Cubic CsW2N6 from first principles

This crystal was modelled from CsW2O6 (Fd-3m) by replacing O by N.

Method
We optimised the atoms and lattice with plane-wave PBE in VASP, keeping the symmetry. For comparison we relaxed it with the machine-learned potential PET-MAD-S 1.6.

Computing times, on virtual CPUs of a shared server
Method | k-points | One run
PBE (VASP) | 5×5×5 | 2.8 min on 2 CPUs
PET-MAD-S 1.6 | n/a | under 1 s on 1 CPU
One run is the wall time to compute the 18-atom cell from scratch, at fixed geometry with those k-points, plus any analysis of its bands, orbitals and charges, which differs between methods.

A machine-learned potential finds that this structure, once disturbed, distorts and gains at least 9 meV per atom. The density of states is a broadened average over interpolated bands, and can be 20% or more from the value at the Fermi level itself.

Properties
Formation energy (eV/atom): PBE gives 0.510
Volume per atom (Å³): PBE gives 17.24, PET-MAD-S 1.6 gives 17.70
Bulk modulus (GPa): PET-MAD-S 1.6 gives 96
Density of states within 0.4 eV of E_F (states/eV per atom): PBE gives 1.02

It has no band gap in PBE, and the states at the Fermi level are mainly N p.

Stability
At 0 K, PET-MAD-S 1.6 finds it unstable, with imaginary vibration at the zone centre (down to 313i cm⁻¹). In PBE it is unstable against its elements.

Structure
The crystal is cubic (Fd-3m). Its primitive cell in POSCAR format:
CsW2N6
1.0
-3.7996 -3.7996 5.3734
-3.7996 3.7996 5.3734
-7.5991 0 0
N Cs W
12 2 4
Direct
0.5714 0.9286 0.5714
0.3214 0.6786 0.3214
0.5714 0.5714 0.9286
0.9286 0.5714 0.5714
0.5714 0.9286 0.9286
0.9286 0.9286 0.5714
0.9286 0.5714 0.9286
0.6786 0.3214 0.3214
0.3214 0.6786 0.6786
0.6786 0.3214 0.6786
0.3214 0.3214 0.6786
0.6786 0.6786 0.3214
0 0 0
0.25 0.25 0.25
0.125 0.625 0.625
0.625 0.625 0.625
0.625 0.125 0.625
0.625 0.625 0.125